Relaxed structures: YH3O3

In YH3O3, a fraction x of the Y atoms was replaced by La. Every composition used one cell of 14 atoms with 2 of these sites, and the atoms and the lattice relaxed.

LaH3O3 (P63/m), relaxed in PBEsol (VASP):
{"group": "P6_3/m", "cell": {"a": 6.476, "c": 3.786}, "sites": [["H", "6h", 0.136, 0.8585, 0.75], ["La", "2c", "1/3", "2/3", 0.25], ["O", "6h", 0.081, 0.389, 0.75]]}

LaH3O3 (P63/m), relaxed in LDA (CP2K):
{"group": "P6_3/m", "cell": {"a": 6.411, "c": 3.765}, "sites": [["H", "6h", 0.1313, 0.8562, 0.75], ["La", "2c", "1/3", "2/3", 0.25], ["O", "6h", 0.0812, 0.3865, 0.75]]}
